Crystal record: Pd3SeS3Te2 (P3m1)

Pd3SeS3Te2 was built from Pt3SeS3Te2 (P3m1; itself made from PtS2 by substitution) by rearranging the S and Se atoms into a pattern of space group P3m1, then replacing Pt by Pd.

VASP relaxed the cell in r2SCAN+D3(BJ), with PBE PAW potentials (S, Se, Pd, Te), a 450 eV cutoff, Gaussian smearing of 0.1 eV. That geometry also served for the hybrid HSE06+D3(BJ) (VASP).

Computing times, on virtual CPUs of a shared Intel Xeon server
Method | k-points | One run
r2SCAN+D3(BJ) (VASP) | 10×10×2 | not given
r2SCAN+D3(BJ) (GPAW) | 10×10×2 | 9.7 min on 8 CPUs
SCAN (VASP) | 10×10×2 | not given
HSE06+D3(BJ) (VASP) | 10×10×2 | not given
One run is the wall time to compute the 9-atom cell from scratch, at fixed geometry with those k-points, plus any analysis of its bands, orbitals and charges, which differs between methods. HSE06+D3(BJ) (VASP) takes its exact exchange from every second k-point along each axis.

The formation energy's elemental references include the S8 molecule. HSE06+D3(BJ) tends to make a metal's bands too wide and its moments too large, so a GGA is often nearer to measurement. The density of states is a broadened average over interpolated bands, and can be 20% or more from the value at the Fermi level itself.

The crystal is trigonal (P3m1). Its primitive cell in extended XYZ format, in Å:
9
Lattice="3.7648 0 0 -1.8824 3.2604 0 0 0 14.417" pbc="T T T"
S 1.882 1.087 1.254
S 0 0 13.392
S 0 0 3.33
Se 0 0 8.316
Te 1.882 1.087 5.96
Te 1.882 1.087 11.143
Pd 0 2.174 0.117
Pd 0 2.174 4.503
Pd 0 2.174 9.653

Property | Method and value
Formation energy (eV/atom) | r2SCAN+D3(BJ) gives −0.288
Volume per atom (Å³) | r2SCAN+D3(BJ) gives 19.66
Density of states at E_F (states/eV per atom) | r2SCAN+D3(BJ) gives 0.44, HSE06+D3(BJ) gives 0.33

It has no band gap in r2SCAN+D3(BJ), and the states at the Fermi level are mainly Pd d and S p. It has none in HSE06+D3(BJ) either.